Computed properties of IrNiGe (Pmn21)

This crystal was derived from PdNiGe (Pmn21; itself made from Ni2Si by substitution) by replacing Pd by Ir.

Method
The geometry is from PBEsol (VASP, 500 eV cutoff) under symmetry constraints. Values from the machine-learned potential PET-OMat-S follow a separate relaxation.

Computing times, on virtual CPUs of a shared server
Method | k-points | One run
PBEsol (VASP) | 8×6×4 | 2.5 min on 6 CPUs
r2SCAN (VASP) | 8×6×4 | 3 min on 16 CPUs
PET-OMat-S | n/a | under 1 s on 1 CPU
One run is the wall time to compute the 12-atom cell from scratch, at fixed geometry with those k-points, plus any analysis of its bands, orbitals and charges, which differs between methods.

The density of states is a broadened average over interpolated bands, and can be 20% or more from the value at the Fermi level itself. The properties listed below are for a state with no moment on Ni.

Properties
Property | PBEsol | PET-OMat-S
Formation energy (eV/atom) | −0.239 | −0.193
Volume per atom (Å³) | 13.03 | 13.53
Bulk modulus (GPa) | n/a | 197
Density of states within 0.4 eV of E_F (states/eV per atom) | 0.57 | n/a

It has no band gap in PBEsol, and the states at the Fermi level are mainly Ni d and Ir d.

Stability
At 0 K, PET-OMat-S finds no imaginary vibration in a supercell of 48 atoms.

Structure
The crystal is orthorhombic (Pmn21). Its primitive cell in extended XYZ format, in Å:
12
Lattice="3.9342 0 0 0 5.3178 0 0 0 7.4747" pbc="T T T"
Ni 0 1.126 2.203
Ni 1.967 4.192 5.941
Ni 0 0.42 6.945
Ni 1.967 4.898 3.208
Ge 1.967 2.436 2.963
Ge 0 0.231 4.487
Ge 1.967 5.087 0.75
Ge 0 2.882 6.7
Ir 1.967 1.431 5.301
Ir 0 3.887 1.563
Ir 1.967 2.154 0.524
Ir 0 3.164 4.262